Trigonal InCuOS from first principles

This crystal was built from ScCuOS (R-3m) by replacing Sc by In.

How was it computed?
Our DFT code relaxed the cell in r2SCAN, with our DFT code's soft PAW datasets, plane waves to 500 eV, Gaussian smearing of 0.1 eV. A copy was also relaxed with PBEsol (our DFT code) and the machine-learned potential MACE-MPA-0.

Computing times, on virtual CPUs of a shared AMD EPYC server
Method | k-points | One run
r2SCAN (our DFT code) | 12×12×12 | 1.8 min on 1 CPU
r2SCAN (VASP) | 12×12×12 | not given
PBEsol (our DFT code) | 12×12×12 | 78 s on 1 CPU
r2SCAN (our DFT code, second run) | 12×12×12 | 69 s on 1 CPU
HSE06 (our DFT code) | 11×11×11 | 51 s on 16 CPUs
MACE-MPA-0 | n/a | under 1 s on 1 CPU
One run is the wall time to compute the 8-atom cell from scratch, at fixed geometry with those k-points, plus any analysis of its bands, orbitals and charges, which differs between methods.

A machine-learned potential finds that this structure, once disturbed, distorts and gains at least 58 meV per atom. The formation energy's elemental references include the S8 molecule.

Where are the atoms?
The crystal is trigonal (R-3m). Its primitive cell in extended XYZ format, in Å:
8
Lattice="1.8398 3.1866 0 -1.8398 3.1866 0 0 -2.1244 9.9621" pbc="T T T"
O 0 0 9.103
O 0 4.249 0.859
S 0 0 3.286
S 0 4.249 6.676
In 0 2.124 1.406
In 0 2.124 8.557
Cu 0 0 5.649
Cu 0 4.249 4.313

In has 4 O at 2.19 to 2.26 Å.

What does the calculation predict?
Property | r2SCAN | PBEsol | MACE-MPA-0
Formation energy (eV/atom) | −0.924 | −0.803 | −0.825
Volume per atom (Å³) | 14.60 | 14.45 | 15.14
Bulk modulus (GPa) | n/a | 113 | n/a
Shear modulus (GPa) | n/a | 16 | n/a
Debye temperature from elasticity (K) | n/a | 217 | n/a
Highest TO phonon at Γ (cm⁻¹) | n/a | 447 | 424

It has no band gap in r2SCAN. It has none in HSE06 either.

What is known of its stability?
At 0 K, PBEsol finds no imaginary vibration at the zone centre, though MACE-MPA-0 finds it unstable against strain.